Relaxed structures: InGaAl2N4

In InGaAl2N4, one N atom in 24 (site 7 of 8) was replaced by C or O. All runs used one cell of 48 atoms, in which the atoms and the lattice relaxed.

InGaAl2N4 (P3m1), relaxed in r2SCAN:
{"group": "P3m1", "cell": {"a": 3.224, "c": 21.124}, "sites": [["Al", "1a", 0, 0, 0.865], ["Al", "1c", "2/3", "1/3", 0.2482], ["Al", "1c", "2/3", "1/3", 0.5099], ["Al", "1c", "2/3", "1/3", 0.7487], ["Ga", "1a", 0, 0, 0.1292], ["Ga", "1a", 0, 0, 0.6296], ["In", "1a", 0, 0, 0.3798], ["In", "1c", "2/3", "1/3", 0.9964], ["N", "1a", 0, 0, 0.2217], ["N", "1a", 0, 0, 0.4834], ["N", "1a", 0, 0, 0.722], ["N", "1a", 0, 0, 0.9533], ["N", "1c", "2/3", "1/3", 0.0994], ["N", "1c", "2/3", "1/3", 0.3365], ["N", "1c", "2/3", "1/3", 0.5991], ["N", "1c", "2/3", "1/3", 0.8379]]}

InGaAl2N4 (P3m1), relaxed in PBEsol:
{"group": "P3m1", "cell": {"a": 3.225, "c": 21.112}, "sites": [["Al", "1a", 0, 0, 0.865], ["Al", "1c", "2/3", "1/3", 0.2481], ["Al", "1c", "2/3", "1/3", 0.5096], ["Al", "1c", "2/3", "1/3", 0.7486], ["Ga", "1a", 0, 0, 0.1291], ["Ga", "1a", 0, 0, 0.6294], ["In", "1a", 0, 0, 0.3798], ["In", "1c", "2/3", "1/3", 0.9966], ["N", "1a", 0, 0, 0.2217], ["N", "1a", 0, 0, 0.4831], ["N", "1a", 0, 0, 0.7219], ["N", "1a", 0, 0, 0.9536], ["N", "1c", "2/3", "1/3", 0.0994], ["N", "1c", "2/3", "1/3", 0.3367], ["N", "1c", "2/3", "1/3", 0.5991], ["N", "1c", "2/3", "1/3", 0.838]]}

InGaAl2N4 (P3m1), relaxed in r2SCAN+D3(BJ):
{"group": "P3m1", "cell": {"a": 3.213, "c": 21.064}, "sites": [["Al", "1a", 0, 0, 0.1351], ["Al", "1b", "1/3", "2/3", 0.2513], ["Al", "1b", "1/3", "2/3", 0.4901], ["Al", "1b", "1/3", "2/3", 0.7518], ["Ga", "1a", 0, 0, 0.3704], ["Ga", "1a", 0, 0, 0.8708], ["In", "1a", 0, 0, 0.6201], ["In", "1b", "1/3", "2/3", 0.0036], ["N", "1a", 0, 0, 0.0468], ["N", "1a", 0, 0, 0.278], ["N", "1a", 0, 0, 0.5166], ["N", "1a", 0, 0, 0.7783], ["N", "1b", "1/3", "2/3", 0.1622], ["N", "1b", "1/3", "2/3", 0.4008], ["N", "1b", "1/3", "2/3", 0.6635], ["N", "1b", "1/3", "2/3", 0.9006]]}

InGaAl2N4 (P3m1), relaxed in HSE06:
{"group": "P3m1", "cell": {"a": 3.223, "c": 21.054}, "sites": [["Al", "1a", 0, 0, 0.1348], ["Al", "1c", "2/3", "1/3", 0.2512], ["Al", "1c", "2/3", "1/3", 0.4904], ["Al", "1c", "2/3", "1/3", 0.7517], ["Ga", "1a", 0, 0, 0.3706], ["Ga", "1a", 0, 0, 0.8709], ["In", "1a", 0, 0, 0.6205], ["In", "1c", "2/3", "1/3", 0.0039], ["N", "1a", 0, 0, 0.0462], ["N", "1a", 0, 0, 0.2779], ["N", "1a", 0, 0, 0.5171], ["N", "1a", 0, 0, 0.7782], ["N", "1c", "2/3", "1/3", 0.1618], ["N", "1c", "2/3", "1/3", 0.4009], ["N", "1c", "2/3", "1/3", 0.663], ["N", "1c", "2/3", "1/3", 0.9009]]}

C substituting for N (site 7 of 8) in InGaAl2N4 (P3m1), 1 in 24, spin-polarized, relaxed in r2SCAN:
{"group": "P31m", "cell": {"a": 5.578, "c": 21.245}, "sites": [["Al", "1a", 0, 0, 0.861], ["Al", "2b", "1/3", "2/3", 0.864], ["Al", "3c", 0, 0.3331, 0.2493], ["Al", "3c", 0, 0.3332, 0.5096], ["Al", "3c", 0, 0.335, 0.7472], ["C", "1a", 0, 0, 0.9525], ["Ga", "1a", 0, 0, 0.1303], ["Ga", "1a", 0, 0, 0.629], ["Ga", "2b", "1/3", "2/3", 0.1313], ["Ga", "2b", "1/3", "2/3", 0.6285], ["In", "1a", 0, 0, 0.3803], ["In", "2b", "1/3", "2/3", 0.3801], ["In", "3c", 0, 0.3327, 0.9987], ["N", "1a", 0, 0, 0.2225], ["N", "1a", 0, 0, 0.4832], ["N", "1a", 0, 0, 0.7211], ["N", "2b", "1/3", "2/3", 0.2232], ["N", "2b", "1/3", "2/3", 0.4832], ["N", "2b", "1/3", "2/3", 0.7203], ["N", "2b", "1/3", "2/3", 0.9534], ["N", "3c", 0, 0.333, 0.5984], ["N", "3c", 0, 0.3331, 0.3371], ["N", "3c", 0, 0.3356, 0.1012], ["N", "3c", 0, 0.3365, 0.8359]]}

C substituting for N (site 7 of 8) in InGaAl2N4 (P3m1), 1 in 24, spin-polarized, relaxed in PBEsol:
{"group": "P31m", "cell": {"a": 5.579, "c": 21.234}, "sites": [["Al", "1a", 0, 0, 0.8612], ["Al", "2b", "1/3", "2/3", 0.8641], ["Al", "3c", 0, 0.3331, 0.2492], ["Al", "3c", 0, 0.3332, 0.5093], ["Al", "3c", 0, 0.3351, 0.7471], ["C", "1a", 0, 0, 0.9528], ["Ga", "1a", 0, 0, 0.1301], ["Ga", "1a", 0, 0, 0.6289], ["Ga", "2b", "1/3", "2/3", 0.1312], ["Ga", "2b", "1/3", "2/3", 0.6284], ["In", "1a", 0, 0, 0.3804], ["In", "2b", "1/3", "2/3", 0.3802], ["In", "3c", 0, 0.3322, 0.9989], ["N", "1a", 0, 0, 0.2224], ["N", "1a", 0, 0, 0.483], ["N", "1a", 0, 0, 0.7211], ["N", "2b", "1/3", "2/3", 0.2231], ["N", "2b", "1/3", "2/3", 0.483], ["N", "2b", "1/3", "2/3", 0.7202], ["N", "2b", "1/3", "2/3", 0.9537], ["N", "3c", 0, 0.333, 0.5984], ["N", "3c", 0, 0.3331, 0.3373], ["N", "3c", 0, 0.3356, 0.1012], ["N", "3c", 0, 0.3366, 0.836]]}

C substituting for N (site 7 of 8) in InGaAl2N4 (P3m1), 1 in 24, spin-polarized, relaxed in r2SCAN+D3(BJ):
{"group": "P31m", "cell": {"a": 5.561, "c": 21.185}, "sites": [["Al", "1a", 0, 0, 0.139], ["Al", "2b", "1/3", "2/3", 0.1361], ["Al", "3c", 0, 0.665, 0.2528], ["Al", "3c", 0, 0.6668, 0.4904], ["Al", "3c", 0, 0.6669, 0.7507], ["C", "1a", 0, 0, 0.0476], ["Ga", "1a", 0, 0, 0.371], ["Ga", "1a", 0, 0, 0.8697], ["Ga", "2b", "1/3", "2/3", 0.3715], ["Ga", "2b", "1/3", "2/3", 0.8687], ["In", "1a", 0, 0, 0.6196], ["In", "2b", "1/3", "2/3", 0.6197], ["In", "3c", 0, 0.6674, 0.0012], ["N", "1a", 0, 0, 0.2789], ["N", "1a", 0, 0, 0.5168], ["N", "1a", 0, 0, 0.7775], ["N", "2b", "1/3", "2/3", 0.0467], ["N", "2b", "1/3", "2/3", 0.2797], ["N", "2b", "1/3", "2/3", 0.5168], ["N", "2b", "1/3", "2/3", 0.7768], ["N", "3c", 0, 0.6634, 0.1641], ["N", "3c", 0, 0.6644, 0.8988], ["N", "3c", 0, 0.6669, 0.6629], ["N", "3c", 0, 0.667, 0.4016]]}

O substituting for N (site 7 of 8) in InGaAl2N4 (P3m1), 1 in 24, relaxed in r2SCAN:
{"group": "P31m", "cell": {"a": 5.571, "c": 21.24}, "sites": [["Al", "1a", 0, 0, 0.1405], ["Al", "2b", "1/3", "2/3", 0.136], ["Al", "3c", 0, 0.6652, 0.2526], ["Al", "3c", 0, 0.6667, 0.7505], ["Al", "3c", 0, 0.6668, 0.4899], ["Ga", "1a", 0, 0, 0.3708], ["Ga", "1a", 0, 0, 0.8693], ["Ga", "2b", "1/3", "2/3", 0.3711], ["Ga", "2b", "1/3", "2/3", 0.8692], ["In", "1a", 0, 0, 0.6193], ["In", "2b", "1/3", "2/3", 0.6193], ["In", "3c", 0, 0.6678, 0.0021], ["N", "1a", 0, 0, 0.278], ["N", "1a", 0, 0, 0.5158], ["N", "1a", 0, 0, 0.7773], ["N", "2b", "1/3", "2/3", 0.0475], ["N", "2b", "1/3", "2/3", 0.2787], ["N", "2b", "1/3", "2/3", 0.5157], ["N", "2b", "1/3", "2/3", 0.7772], ["N", "3c", 0, 0.666, 0.1634], ["N", "3c", 0, 0.6667, 0.6627], ["N", "3c", 0, 0.6669, 0.4006], ["N", "3c", 0, 0.667, 0.8996], ["O", "1a", 0, 0, 0.055]]}

O substituting for N (site 7 of 8) in InGaAl2N4 (P3m1), 1 in 24, relaxed in PBEsol:
{"group": "P31m", "cell": {"a": 5.574, "c": 21.221}, "sites": [["Al", "1a", 0, 0, 0.1404], ["Al", "2b", "1/3", "2/3", 0.136], ["Al", "3c", 0, 0.6653, 0.2527], ["Al", "3c", 0, 0.6667, 0.7506], ["Al", "3c", 0, 0.6668, 0.4902], ["Ga", "1a", 0, 0, 0.3709], ["Ga", "1a", 0, 0, 0.8694], ["Ga", "2b", "1/3", "2/3", 0.3712], ["Ga", "2b", "1/3", "2/3", 0.8694], ["In", "1a", 0, 0, 0.6192], ["In", "2b", "1/3", "2/3", 0.6192], ["In", "3c", 0, 0.6669, 0.0019], ["N", "1a", 0, 0, 0.278], ["N", "1a", 0, 0, 0.516], ["N", "1a", 0, 0, 0.7774], ["N", "2b", "1/3", "2/3", 0.0472], ["N", "2b", "1/3", "2/3", 0.2787], ["N", "2b", "1/3", "2/3", 0.5159], ["N", "2b", "1/3", "2/3", 0.7774], ["N", "3c", 0, 0.6659, 0.1632], ["N", "3c", 0, 0.6667, 0.6625], ["N", "3c", 0, 0.6669, 0.4006], ["N", "3c", 0, 0.6671, 0.8997], ["O", "1a", 0, 0, 0.0543]]}

O substituting for N (site 7 of 8) in InGaAl2N4 (P3m1), 1 in 24, relaxed in r2SCAN+D3(BJ):
{"group": "P31m", "cell": {"a": 5.552, "c": 21.182}, "sites": [["Al", "1a", 0, 0, 0.1407], ["Al", "2b", "1/3", "2/3", 0.136], ["Al", "3c", 0, 0.6651, 0.2527], ["Al", "3c", 0, 0.6667, 0.7505], ["Al", "3c", 0, 0.6668, 0.4898], ["Ga", "1a", 0, 0, 0.3708], ["Ga", "1a", 0, 0, 0.8693], ["Ga", "2b", "1/3", "2/3", 0.3711], ["Ga", "2b", "1/3", "2/3", 0.8692], ["In", "1a", 0, 0, 0.6192], ["In", "2b", "1/3", "2/3", 0.6192], ["In", "3c", 0, 0.6685, 0.0021], ["N", "1a", 0, 0, 0.278], ["N", "1a", 0, 0, 0.5158], ["N", "1a", 0, 0, 0.7773], ["N", "2b", "1/3", "2/3", 0.0475], ["N", "2b", "1/3", "2/3", 0.2788], ["N", "2b", "1/3", "2/3", 0.5157], ["N", "2b", "1/3", "2/3", 0.7772], ["N", "3c", 0, 0.6658, 0.1635], ["N", "3c", 0, 0.6667, 0.6627], ["N", "3c", 0, 0.6669, 0.8995], ["N", "3c", 0, 0.667, 0.4006], ["O", "1a", 0, 0, 0.0554]]}
